Relaxed structures: HfV2WO10

In HfV2WO10, one V atom in 4 was replaced by Si, Ti or Nb. All runs used one cell of 28 atoms, in which the atoms and the lattice relaxed.

HfV2WO10 (P4), relaxed in PBEsol:
{"group": "P4", "cell": {"a": 6.851, "c": 3.999}, "sites": [["Hf", "1a", 0, 0, 0.2481], ["O", "1a", 0, 0, 0.754], ["O", "1b", 0.5, 0.5, 0.2324], ["O", "4d", 0.0023, 0.3069, 0.2604], ["O", "4d", 0.2251, 0.5023, 0.7274], ["V", "2c", 0, 0.5, 0.5102], ["W", "1b", 0.5, 0.5, 0.7937]]}

Si substituting for V in HfV2WO10 (P4), 1 in 4, spin-polarized, relaxed in r2SCAN:
28
Lattice="6.7809 0.0027 4.0877 0.0027 6.7204 4.0877 -0.0027 -6.7204 4.0877" pbc="T T T"
Hf 0.096 -0.004 0.995
V 0.001 3.36 2.045
V -0.001 -3.36 2.051
Si 3.39 0.001 2.07
O 1.51 -3.259 2.946
O 1.514 3.332 2.944
O 3.419 -1.396 2.96
O 3.362 1.399 2.96
O 3.39 -3.303 4.99
O 3.391 3.306 4.99
O 0.02 -2.064 5.109
O 0.099 2.066 5.116
O 2.055 -0.031 5.249
O 4.725 0.034 5.249
V 3.39 0.001 6.233
O 5.268 -3.459 7.034
O 5.269 3.391 7.031
O 3.424 -1.55 7.095
O 0.042 -0.005 7.148
O 6.739 0.007 7.148
O 3.357 1.553 7.095
W 3.389 -3.451 7.343
W 3.392 3.453 7.343
O 6.758 -4.653 9.196
Hf 6.685 0.006 9.17
O 6.684 4.657 9.203
O 2.06 -0.031 9.353
O 4.72 0.034 9.353

Si substituting for V in HfV2WO10 (P4), 1 in 4, spin-polarized, relaxed in PBEsol:
28
Lattice="6.8038 0.001 4.0319 0.001 6.737 4.0319 -0.001 -6.737 4.0319" pbc="T T T"
Hf 0.088 -0.001 0.974
V -0.001 -3.368 2.032
Si 3.402 0.001 2.032
V 0.001 3.368 2.03
O 1.519 -3.294 2.914
O 3.41 -1.406 2.92
O 3.394 1.407 2.92
O 1.52 3.316 2.914
O 3.402 -3.319 4.948
O 3.402 3.32 4.948
O 0.046 -2.066 5.041
O 0.07 2.067 5.044
O 2.063 -0.009 5.165
O 4.74 0.01 5.165
V 3.402 0.001 6.148
O 5.284 -3.442 6.946
O 5.285 3.422 6.945
O 3.412 -1.555 7
O 3.392 1.556 7
O 0.036 -0.002 7.053
O 6.768 0.003 7.053
W 3.401 -3.456 7.23
W 3.402 3.457 7.23
Hf 6.716 0.002 9.038
O 6.757 -4.67 9.073
O 6.735 4.671 9.075
O 2.061 -0.009 9.203
O 4.743 0.01 9.203

Ti substituting for V in HfV2WO10 (P4), 1 in 4, spin-polarized, relaxed in r2SCAN:
28
Lattice="6.7206 -0.0021 4.0048 -0.0022 6.9993 4.0048 0.0022 -6.9993 4.0048" pbc="T T T"
Hf 0.083 0.001 0.962
O 1.997 -0.023 1.553
Ti 3.36 -0.001 2.68
O 3.391 -1.824 3.196
O 3.329 1.822 3.196
O 2.049 -0.019 4.663
O 4.671 0.017 4.663
O 3.36 -3.817 4.933
O 3.361 3.815 4.933
O 0.091 -4.874 5.004
O 0.046 4.875 5.003
V 3.36 -0.001 5.757
V 0.001 -3.5 5.949
V -0.001 3.5 5.949
O 3.379 -1.462 6.665
O 3.342 1.46 6.665
O 5.24 -3.376 6.878
O 1.479 -3.328 6.876
O 5.242 3.326 6.876
O 1.481 3.374 6.878
O 0.355 -0.003 6.973
O 6.365 0.001 6.973
W 3.359 -3.39 7.21
W 3.362 3.388 7.21
O 6.632 -2.127 9.009
Hf 6.637 -0.003 8.972
O 6.672 2.123 9.008
O 4.723 0.021 9.563

Ti substituting for V in HfV2WO10 (P4), 1 in 4, spin-polarized, relaxed in PBEsol (doubtful: this method may have relaxed the cell to another structure than the given one):
28
Lattice="6.826 -0.0002 4.034 -0.0002 6.8945 4.034 0.0002 -6.8945 4.034" pbc="T T T"
Hf 0.036 0 0.95
V 0 -3.447 2.052
V 0 3.447 2.052
Ti 3.413 0 2.157
O 1.513 -3.501 2.946
O 3.42 -1.655 3.024
O 3.406 1.655 3.024
O 3.413 -3.535 4.979
O 2.074 -0.006 5.018
O 4.752 0.006 5.018
O 3.413 3.535 4.979
O 0.026 -4.794 5.103
O 0.013 4.794 5.102
V 3.413 0 6.018
O 3.419 -1.512 6.903
O 3.407 1.512 6.903
O 1.512 -3.381 6.98
O 5.313 -3.393 6.98
O 0.025 0 7.035
O 6.801 0 7.035
O 5.314 3.38 6.98
W 3.413 -3.419 7.264
W 3.413 3.419 7.264
Hf 6.79 0 9.018
O 6.8 -2.101 9.137
O 6.813 2.1 9.137
O 2.034 -0.008 9.15
O 4.792 0.007 9.15

Nb substituting for V in HfV2WO10 (P4), 1 in 4, relaxed in r2SCAN:
28
Lattice="6.8188 -0.0003 3.9506 -0.0004 7.0406 3.9506 0.0004 -7.0406 3.9506" pbc="T T T"
Hf 0.053 0 0.956
O 2.035 -0.007 1.412
Nb 3.409 0 2.562
O 3.418 -1.841 3.143
O 3.401 1.841 3.143
O 2.11 -0.006 4.592
O 4.709 0.006 4.592
O 3.409 -3.824 4.882
O 3.41 3.824 4.882
O 0.066 -4.886 4.963
O 0.055 4.886 4.963
V 3.409 0 5.693
V 0 -3.52 5.912
V 0 3.52 5.912
O 3.415 -1.478 6.588
O 3.404 1.478 6.588
O 1.529 -3.376 6.799
O 5.289 -3.388 6.799
O 1.529 3.388 6.799
O 5.29 3.375 6.799
O 0.347 0 6.9
O 6.472 0 6.9
W 3.409 -3.377 7.099
W 3.41 3.376 7.099
O 6.753 -2.155 8.913
Hf 6.766 0 8.857
O 6.764 2.155 8.913
O 4.784 0.007 9.313

Nb substituting for V in HfV2WO10 (P4), 1 in 4, relaxed in PBEsol:
28
Lattice="6.8215 -0.0003 3.9339 -0.0004 7.0428 3.9339 0.0004 -7.0428 3.9339" pbc="T T T"
Hf 0.056 0 0.953
O 2.029 -0.005 1.418
Nb 3.411 0 2.565
O 3.416 -1.84 3.129
O 3.406 1.84 3.129
O 2.109 -0.003 4.56
O 4.712 0.003 4.56
O 0.065 -4.892 4.941
O 3.411 -3.813 4.872
O 3.411 3.812 4.872
O 0.059 4.892 4.942
V 3.411 0 5.662
V 0 -3.521 5.888
V 0 3.521 5.888
O 3.413 -1.478 6.558
O 3.408 1.478 6.558
O 1.529 -3.377 6.771
O 5.292 -3.384 6.771
O 1.529 3.384 6.771
O 5.293 3.377 6.771
O 0.366 -0.001 6.867
O 6.456 0 6.867
W 3.411 -3.377 7.059
W 3.411 3.377 7.059
Hf 6.766 0 8.821
O 6.756 -2.151 8.875
O 6.762 2.15 8.875
O 4.793 0.004 9.286
